Relaxed structures: Au3Ag2

One point defect at a time was put into Au3Ag2: Ag vacancy; Au vacancy (next to 4 Ag and 8 Au); Ag-on-Au antisite (next to 8 Ag and 4 Au). The perfect cell has 30 atoms. Its lattice was held, and the atoms relaxed.

A neutral Ag vacancy in Au3Ag2 (P4/m), 30-atom cell, relaxed in r2SCAN:
29
Lattice="6.4864 0 0 0 6.4864 0 0 0 12.3947" pbc="T T T"
Au 0.029 0.044 0
Ag 3.829 1.322 0
Ag 5.25 3.859 0
Ag 2.576 5.124 0
Au 1.939 0.667 2.03
Au 5.859 1.959 2.023
Au 3.23 3.232 2.038
Au 0.662 4.514 2.038
Au 4.536 5.835 2.026
Au 6.477 0.011 4.119
Ag 3.883 1.293 4.11
Ag 1.297 2.598 4.114
Ag 5.195 3.895 4.11
Ag 2.599 5.188 4.112
Au 1.947 0.651 6.197
Au 5.828 1.963 6.197
Au 3.244 3.242 6.197
Au 0.654 4.541 6.197
Au 4.531 5.835 6.197
Au 6.477 0.011 8.276
Ag 3.883 1.293 8.284
Ag 1.297 2.598 8.281
Ag 5.195 3.895 8.284
Ag 2.599 5.188 8.283
Au 1.939 0.667 10.365
Au 5.859 1.959 10.371
Au 3.23 3.232 10.356
Au 0.662 4.514 10.356
Au 4.536 5.835 10.369

A neutral Ag vacancy in Au3Ag2 (P4/m), 30-atom cell, relaxed in PBEsol:
29
Lattice="6.4092 0 0 0 6.4092 0 0 0 12.2778" pbc="T T T"
Au 0.025 0.043 0
Ag 3.786 1.303 0
Ag 5.185 3.815 0
Ag 2.549 5.069 0
Au 1.914 0.66 2.011
Au 5.785 1.935 2.007
Au 3.192 3.193 2.017
Au 0.656 4.465 2.018
Au 4.483 5.764 2.01
Au 6.401 0.009 4.078
Ag 3.836 1.278 4.073
Ag 1.281 2.568 4.075
Ag 5.133 3.847 4.072
Ag 2.57 5.126 4.074
Au 1.921 0.644 6.139
Au 5.759 1.936 6.139
Au 3.206 3.203 6.139
Au 0.648 4.488 6.139
Au 4.48 5.765 6.139
Au 6.401 0.009 8.199
Ag 3.836 1.278 8.205
Ag 1.281 2.568 8.203
Ag 5.133 3.847 8.205
Ag 2.57 5.126 8.204
Au 1.914 0.66 10.267
Au 5.785 1.935 10.271
Au 3.192 3.193 10.261
Au 0.656 4.465 10.26
Au 4.483 5.764 10.268

A neutral Au vacancy (next to 4 Ag and 8 Au) in Au3Ag2 (P4/m), 30-atom cell, relaxed in r2SCAN:
{"group": "P4/m", "cell": {"a": 6.486, "c": 12.395}, "sites": [["Ag", "4j", 0.1956, 0.3922, 0], ["Ag", "8l", 0.2012, 0.3994, 0.3323], ["Au", "1d", 0.5, 0.5, 0.5], ["Au", "2g", 0, 0, 0.3306], ["Au", "2h", 0.5, 0.5, 0.1637], ["Au", "4k", 0.0989, 0.6993, 0.5], ["Au", "8l", 0.099, 0.7018, 0.164]]}

A neutral Au vacancy (next to 4 Ag and 8 Au) in Au3Ag2 (P4/m), 30-atom cell, relaxed in PBEsol:
{"group": "P4/m", "cell": {"a": 6.409, "c": 12.278}, "sites": [["Ag", "4j", 0.196, 0.3924, 0], ["Ag", "8l", 0.2011, 0.3997, 0.3322], ["Au", "1d", 0.5, 0.5, 0.5], ["Au", "2g", 0, 0, 0.3308], ["Au", "2h", 0.5, 0.5, 0.1637], ["Au", "4k", 0.0991, 0.6993, 0.5], ["Au", "8l", 0.099, 0.7018, 0.164]]}

A neutral Ag-on-Au antisite (next to 8 Ag and 4 Au) in Au3Ag2 (P4/m), 30-atom cell, relaxed in r2SCAN:
{"group": "P4/m", "cell": {"a": 6.486, "c": 12.395}, "sites": [["Ag", "1c", 0.5, 0.5, 0], ["Ag", "4k", 0.2003, 0.401, 0.5], ["Ag", "8l", 0.2004, 0.4002, 0.1663], ["Au", "1b", 0, 0, 0.5], ["Au", "2g", 0, 0, 0.1667], ["Au", "2h", 0.5, 0.5, 0.3324], ["Au", "4j", 0.0994, 0.6983, 0], ["Au", "8l", 0.1006, 0.6991, 0.3334]]}

A neutral Ag-on-Au antisite (next to 8 Ag and 4 Au) in Au3Ag2 (P4/m), 30-atom cell, relaxed in PBEsol:
{"group": "P4/m", "cell": {"a": 6.409, "c": 12.278}, "sites": [["Ag", "1c", 0.5, 0.5, 0], ["Ag", "4k", 0.2002, 0.4011, 0.5], ["Ag", "8l", 0.2003, 0.4004, 0.1663], ["Au", "1b", 0, 0, 0.5], ["Au", "2g", 0, 0, 0.1666], ["Au", "2h", 0.5, 0.5, 0.3326], ["Au", "4j", 0.0996, 0.6986, 0], ["Au", "8l", 0.1007, 0.6993, 0.3333]]}
